Computed properties of Mn2CoInN (P4/mmm)

Mn2CoInN was derived from Mn2FeInN (P4/mmm) by replacing Fe by Co.

How was it computed?
Structure relaxed by PBEsol in the program VASP. Relaxed separately: the machine-learned potential SevenNet-l3i5 and SCAN (VASP).

Computing times, on virtual CPUs of a shared Intel Xeon server
Method | k-points | One run
PBEsol (VASP) | 10×10×10 | not given
SCAN (VASP) | 10×10×10 | not given
SevenNet-l3i5 | n/a | under 1 s on 1 CPU
PBEsol+DMFT (w2dynamics) | 16×16×16 | 14 min on 8 CPUs
One run is the wall time to compute the 5-atom cell from scratch, at fixed geometry with those k-points, plus any analysis of its bands, orbitals and charges, which differs between methods. DMFT's k-points and times are for primitive cells, which can have fewer atoms, and one run covers its bands and all the iterations of its loop.

The formation energy's elemental references include antiferromagnetic fcc Mn. The anisotropy is the energy with the spins across an axis, as a mean over such directions, less that with them along it. Here that axis is the crystal's main axis of symmetry. It is the spin-orbit part alone, with no dipolar or shape energy, for a perfectly ordered crystal at 0 K, from the magnetic force theorem on a finer k-mesh than the one listed (in the first method, 17×17×17). In tests on 17 metals, PBEsol gave the measured sign for 16, but came within a factor of two for only 10. Bulk Mn2CoInN was computed with parallel spins. At its relaxed geometry under PBEsol, one antiparallel start ends about 35 meV per magnetic atom higher, and no other order was tried.

Where are the atoms?
Tetragonal, P4/mmm (No. 123), with a = 3.783 Å, c = 3.917 Å
N 1b (0, 0, 1/2)
Mn 2e (0, 1/2, 1/2)
Co 1a (0, 0, 0)
In 1c (1/2, 1/2, 0)

What does the calculation predict?
Property | Method and value
Formation energy (eV/atom) | PBEsol gives −0.230, SevenNet-l3i5 gives −0.194
Spin moment per atom (μB) | PBEsol gives 0.67, SCAN gives 1.54
Volume per atom (Å³) | PBEsol gives 11.21, SevenNet-l3i5 gives 11.95
Magnetocrystalline anisotropy (positive for an easy axis), in meV/atom | PBEsol gives 0.010

It has no band gap in PBEsol, and the states at the Fermi level are mainly Mn d and Co d. The hybrid HSE06 in the program VASP has no result, as it failed a test of convergence. Dynamical mean-field theory (PBEsol+DMFT in w2dynamics; U = 8.1 eV and J = 0.88 eV on Co d; U = 6.8 eV and J = 0.76 eV on Mn d; a static U of 6 eV on N p) describes the paramagnet at 600 K. Such results depend on U and J, and some true Mott insulators stay metals. The paramagnet is a bad metal, in which d electrons of Mn scatter too strongly to form quasiparticles, so it has no mass enhancement. It has unscreened d moments of up to 2.2 μB.

What is known of its stability?
At 0 K, SevenNet-l3i5 finds no imaginary vibration in a supercell of 40 atoms.